Relaxed structures: Ca2VO3

One point defect at a time was put into Ca2VO3: O vacancy (site 1 of 2); O vacancy (site 2 of 2); V vacancy. The perfect cell has 36 atoms. Its lattice was held, and the atoms relaxed.

Ca2VO3 (Immm), spin-polarized, relaxed in r2SCAN:
{"group": "Immm", "cell": {"a": 3.26, "b": 4.629, "c": 9.745}, "sites": [["Ca", "4i", 0, 0, 0.334], ["O", "2d", 0, 0.5, 0], ["O", "4j", 0, 0.5, 0.3469], ["V", "2a", 0, 0, 0]]}

A neutral O vacancy (site 1 of 2) in Ca2VO3 (Immm), 36-atom cell, spin-polarized, relaxed in r2SCAN:
35
Lattice="-4.8899 -2.3144 4.8726 -4.8899 -2.3144 -4.8726 -0.0001 -9.2575 0" pbc="T T T"
Ca -3.262 -9.257 -3.251
Ca -6.508 -4.633 -3.241
Ca -4.902 -11.567 -1.631
Ca -8.148 -6.944 -1.622
Ca -4.889 -6.947 -1.616
Ca -1.632 -6.94 -1.616
O -8.15 -9.258 -1.492
O -4.895 -9.255 -1.495
O -1.613 -9.255 -1.503
O -8.15 -4.629 -1.494
O -4.906 -4.631 -1.503
O -1.625 -4.632 -1.495
O -9.777 -11.574 0
O -6.514 -11.573 0
V -6.519 -9.257 0
V -3.256 -9.24 0
O -6.523 -6.941 0
O -3.26 -6.944 0
V -6.521 -4.63 0
V -3.264 -4.646 0
V -0.001 -4.629 0
O -0.006 -2.313 0
V 0.001 0.001 0
O -8.15 -9.258 1.492
O -4.895 -9.255 1.495
O -1.613 -9.255 1.503
O -8.15 -4.629 1.494
O -4.906 -4.631 1.503
O -1.625 -4.632 1.495
Ca -4.902 -11.567 1.631
Ca -8.148 -6.944 1.622
Ca -4.889 -6.947 1.616
Ca -1.632 -6.94 1.616
Ca -6.508 -4.633 3.241
Ca -3.262 -9.257 3.251

A neutral O vacancy (site 1 of 2) in Ca2VO3 (Immm), 36-atom cell, spin-polarized, relaxed in PBEsol:
{"group": "C2/m", "cell": {"a": 10.68, "b": 9.65, "c": 9.156, "beta": 115.38}, "sites": [["Ca", "8j", 0.0001, 0.1669, 0.2501], ["Ca", "8j", 0.1666, 0.3335, 0.5829], ["Ca", "8j", 0.1678, 0.332, 0.0844], ["O", "2d", 0, 0.5, 0.5], ["O", "4g", 0, 0.1508, 0], ["O", "4h", 0, 0.1506, 0.5], ["O", "4i", 0.1665, 0, 0.333], ["O", "4i", 0.1673, 0, 0.8337], ["O", "8j", 0.1666, 0.3493, 0.3333], ["O", "8j", 0.1681, 0.3481, 0.8342], ["V", "4i", 0.0007, 0.5, 0.7447], ["V", "4i", 0.1668, 0, 0.0834], ["V", "4i", 0.167, 0, 0.5837]]}

A neutral O vacancy (site 2 of 2) in Ca2VO3 (Immm), 36-atom cell, spin-polarized, relaxed in r2SCAN:
35
Lattice="-4.8899 -2.3144 4.8726 -4.8899 -2.3144 -4.8726 -0.0001 -9.2575 0" pbc="T T T"
Ca -8.105 -11.572 -1.577
Ca -8.149 -6.945 -1.618
Ca -4.902 -6.946 -1.617
Ca -1.675 -6.943 -1.577
Ca -4.878 -2.312 -1.617
Ca -1.631 -2.313 -1.618
O -8.155 -9.259 -1.502
O -4.89 -9.257 -1.508
O -1.625 -9.256 -1.502
O -8.151 -4.628 -1.495
O -4.89 -4.629 -1.493
O -1.629 -4.629 -1.495
O -6.51 -11.586 0.003
V -6.495 -9.254 0.017
V -3.285 -9.261 0.017
O -6.528 -6.928 -0.005
O -3.27 -6.929 0.003
V -6.521 -4.632 -0.002
V -3.259 -4.625 -0.002
O -3.252 -2.33 -0.004
O -8.162 -9.258 1.489
O -1.618 -9.257 1.489
O -8.148 -4.628 1.488
O -4.89 -4.629 1.483
O -1.632 -4.63 1.488
Ca -8.146 -11.567 1.624
Ca -8.15 -6.947 1.616
Ca -4.897 -6.924 1.616
Ca -1.634 -6.948 1.624
Ca -4.883 -2.333 1.616
Ca -1.629 -2.31 1.616
V -4.891 -11.57 4.867
O -4.89 -9.258 4.86
V -4.889 -6.945 4.867
O -4.89 -4.629 4.868

A neutral O vacancy (site 2 of 2) in Ca2VO3 (Immm), 36-atom cell, spin-polarized, relaxed in PBEsol:
35
Lattice="-4.8247 -2.289 4.8252 -4.8247 -2.289 -4.8252 -0.0001 -9.1556 0" pbc="T T T"
Ca -6.439 -9.161 -3.208
Ca -3.211 -9.15 -3.208
Ca -8 -11.446 -1.563
Ca -4.836 -6.87 -1.604
Ca -1.649 -6.865 -1.563
Ca -4.813 -2.285 -1.604
O -8.06 -9.157 -1.473
O -4.825 -9.156 -1.458
O -1.59 -9.155 -1.473
O -8.042 -4.578 -1.455
O -4.825 -4.578 -1.456
O -1.608 -4.578 -1.455
O -6.423 -11.455 0.005
V -6.424 -9.153 -0.001
V -3.225 -9.158 -0.001
O -6.443 -6.853 -0.005
O -3.227 -6.857 0.005
V -6.435 -4.581 -0.002
V -3.215 -4.574 -0.002
O -3.207 -2.303 -0.005
O -4.825 -4.578 1.44
O -8.049 -9.156 1.455
O -1.6 -9.155 1.455
O -8.042 -4.577 1.45
O -1.607 -4.579 1.45
Ca -8.042 -6.871 1.605
Ca -4.834 -6.856 1.605
Ca -4.815 -2.3 1.605
Ca -1.607 -2.285 1.605
Ca -6.433 -4.577 3.215
Ca -3.217 -4.579 3.215
V -4.83 -11.441 4.818
O -4.825 -9.156 4.819
V -4.819 -6.871 4.818
O -4.825 -4.578 4.82

A neutral V vacancy in Ca2VO3 (Immm), 36-atom cell, spin-polarized, relaxed in r2SCAN:
{"group": "C2/m", "cell": {"a": 10.82, "b": 9.745, "c": 9.257, "beta": 115.33}, "sites": [["Ca", "4g", 0, 0.3294, 0], ["Ca", "4h", 0, 0.3324, 0.5], ["Ca", "8j", 0.1619, 0.1602, 0.8377], ["Ca", "8j", 0.1684, 0.1649, 0.3303], ["O", "4i", 0.005, 0, 0.2915], ["O", "4i", 0.1645, 0.5, 0.0797], ["O", "4i", 0.1651, 0.5, 0.583], ["O", "8j", 0.0007, 0.3484, 0.2489], ["O", "8j", 0.1635, 0.15, 0.5822], ["O", "8j", 0.192, 0.1587, 0.0983], ["V", "2c", 0, 0, 0.5], ["V", "4i", 0.1668, 0.5, 0.8334], ["V", "4i", 0.1681, 0.5, 0.3322]]}

A neutral V vacancy in Ca2VO3 (Immm), 36-atom cell, spin-polarized, relaxed in PBEsol:
{"group": "C2/m", "cell": {"a": 10.68, "b": 9.65, "c": 9.156, "beta": 115.38}, "sites": [["Ca", "4g", 0, 0.3291, 0], ["Ca", "4h", 0, 0.3316, 0.5], ["Ca", "8j", 0.162, 0.1601, 0.8377], ["Ca", "8j", 0.1691, 0.1653, 0.3309], ["O", "4i", 0.0055, 0, 0.2911], ["O", "4i", 0.1639, 0.5, 0.0803], ["O", "4i", 0.1645, 0.5, 0.5813], ["O", "8j", 0.0013, 0.3493, 0.2493], ["O", "8j", 0.165, 0.1485, 0.5834], ["O", "8j", 0.193, 0.1566, 0.0987], ["V", "2c", 0, 0, 0.5], ["V", "4i", 0.1644, 0.5, 0.8324], ["V", "4i", 0.1679, 0.5, 0.332]]}
